Relaxed structures: Fe3Co2Ni

In Fe3Co2Ni, one Ni atom in 6 was replaced by Li, Cu or Pt. All runs used one cell of 36 atoms, in which the atoms and the lattice relaxed.

Li substituting for Ni in Fe3Co2Ni (P-3m1), 1 in 6, spin-polarized, relaxed in PBE (VASP):
{"group": "P-31m", "cell": {"a": 6.961, "c": 9.865}, "sites": [["Co", "6k", 0, 0.3326, 0.3356], ["Co", "6k", 0, 0.3348, 0.8352], ["Fe", "2e", 0, 0, 0.2487], ["Fe", "4h", "1/3", "2/3", 0.2501], ["Fe", "6k", 0, 0.3326, 0.0861], ["Fe", "6k", 0, 0.3335, 0.5861], ["Li", "1a", 0, 0, 0], ["Ni", "1b", 0, 0, 0.5], ["Ni", "2c", "1/3", "2/3", 0], ["Ni", "2d", "1/3", "2/3", 0.5]]}

Cu substituting for Ni in Fe3Co2Ni (P-3m1), 1 in 6, spin-polarized, relaxed in PBE (VASP):
{"group": "P-31m", "cell": {"a": 6.967, "c": 9.876}, "sites": [["Co", "6k", 0, 0.3333, 0.8358], ["Co", "6k", 0, 0.3337, 0.3351], ["Cu", "1b", 0, 0, 0.5], ["Fe", "2e", 0, 0, 0.2493], ["Fe", "4h", "1/3", "2/3", 0.2498], ["Fe", "6k", 0, 0.3334, 0.086], ["Fe", "6k", 0, 0.3344, 0.5865], ["Ni", "1a", 0, 0, 0], ["Ni", "2c", "1/3", "2/3", 0], ["Ni", "2d", "1/3", "2/3", 0.5]]}

Pt substituting for Ni in Fe3Co2Ni (P-3m1), 1 in 6, spin-polarized, relaxed in PBE (VASP):
{"group": "P-31m", "cell": {"a": 6.994, "c": 9.921}, "sites": [["Co", "6k", 0, 0.3307, 0.3343], ["Co", "6k", 0, 0.3343, 0.8367], ["Fe", "2e", 0, 0, 0.2423], ["Fe", "4h", "1/3", "2/3", 0.2494], ["Fe", "6k", 0, 0.3336, 0.086], ["Fe", "6k", 0, 0.3438, 0.5895], ["Ni", "1a", 0, 0, 0], ["Ni", "2c", "1/3", "2/3", 0], ["Ni", "2d", "1/3", "2/3", 0.5], ["Pt", "1b", 0, 0, 0.5]]}
